Crystal record: CsSrP (R-3m)

CsSrP was modelled from NaSrP (R-3m) by replacing Na by Cs.

How was it computed?
We optimised the atoms and lattice with plane-wave r2SCAN in VASP, keeping the symmetry. We then ran the hybrid HSE06 (VASP) on the result. For comparison we relaxed it with PBEsol (VASP) and the machine-learned potential PET-OMat-S.

Computing times, on virtual CPUs of a shared Intel Xeon server
Method | k-points | One run
r2SCAN (VASP) | 8×8×8 | 2.9 min on 6 CPUs
PBEsol (VASP) | 8×8×8 | 2.7 min on 2 CPUs
HSE06 (VASP) | 4×4×4 | 12 min on 16 CPUs
PET-OMat-S | n/a | under 1 s on 1 CPU
One run is the wall time to compute the 6-atom cell from scratch, at fixed geometry with those k-points, plus any analysis of its bands, orbitals and charges, which differs between methods.

A machine-learned potential finds that this structure, once disturbed, distorts and gains at least 151 meV per atom. The formation energy's elemental references include orthorhombic P. The density of states is a broadened average over interpolated bands, and can be 20% or more from the value at the Fermi level itself.

Where are the atoms?
The crystal is trigonal, R-3m (No. 166, hexagonal axes), with a = 5.758 Å, c = 25.375 Å. Its sites are Cs 6c (0, 0, 0.1386); P 3a (0, 0, 0), 3b (0, 0, 1/2); Sr 6c (0, 0, 0.3835).

What does the calculation predict?
Band gap (eV): r2SCAN gives 0.27, HSE06 gives 0.50, PBEsol gives 0.00
Formation energy (eV/atom): r2SCAN gives −0.583, PBEsol gives −0.454, PET-OMat-S gives −0.432
Volume per atom (Å³): r2SCAN gives 40.47, PBEsol gives 38.39, PET-OMat-S gives 40.68
Bulk modulus (GPa): PBEsol gives 22
Density of states at E_F (states/eV per atom): PBEsol gives 0.41
Shear modulus (GPa): PBEsol gives 8
Debye temperature from elasticity (K): PBEsol gives 143
Highest phonon at Γ (cm⁻¹): PBEsol gives 224, PET-OMat-S gives 218

What is known of its stability?
At 0 K, PBEsol finds no imaginary vibration at the zone centre, though PET-OMat-S finds it unstable, with imaginary vibration at the zone centre (down to 51i cm⁻¹).